Crystal record: Ba3Sr3Zn2N6 (P-6)

Ba3Sr3Zn2N6 was derived from Ba3Sr3Mn2N6 (P-6; itself made from Ba3CrN3 by substitution) by replacing Mn by Zn.

We optimised the atoms and lattice with plane-wave PBEsol in VASP, keeping the symmetry. For comparison we relaxed it with the machine-learned potential PET-OMat-S.

Computing times, on virtual CPUs of a shared server
Method | k-points | One run
PBEsol (VASP) | 5×5×6 | 1.9 min on 6 CPUs
r2SCAN (VASP) | 5×5×6 | 5.2 min on 8 CPUs
PET-OMat-S | n/a | under 1 s on 1 CPU
One run is the wall time to compute the 14-atom cell from scratch, at fixed geometry with those k-points, plus any analysis of its bands, orbitals and charges, which differs between methods.

The density of states is a broadened average over interpolated bands, and can be 20% or more from the value at the Fermi level itself. The orbitals' densities at the program's own Fermi level add up to more than the PBEsol density of states. Two such values in three are over 10% too low, and some by half. A review of the runs doubts the density of states, as the average over energy may be centred away from the program's own Fermi level.

The crystal is hexagonal (P-6). Its primitive cell in fractional coordinates:
a, b, c = 7.779, 7.779, 5.427 Å; α, β, γ = 90°, 90°, 120°
N 0.5985 0.6894 0
N 0.9021 0.5944 0.5
N 0.6923 0.0979 0.5
N 0.3106 0.9091 0
N 0.0909 0.4015 0
N 0.4056 0.3077 0.5
Zn 0.6667 0.3333 0.5
Zn 0.3333 0.6667 0
Sr 0.9351 0.6374 0
Sr 0.7023 0.0649 0
Sr 0.3626 0.2977 0
Ba 0.6453 0.7174 0.5
Ba 0.2826 0.9279 0.5
Ba 0.0721 0.3547 0.5

Property | PBEsol | PET-OMat-S
Formation energy (eV/atom) | −0.427 | −0.372
Volume per atom (Å³) | 20.32 | 21.35
Bulk modulus (GPa) | n/a | 49
Density of states within 0.4 eV of E_F (states/eV per atom) | 0.51 | n/a

It has no band gap in PBEsol, and the states at the Fermi level are mainly N p.

At 0 K, PET-OMat-S finds no imaginary vibration in a supercell of 28 atoms.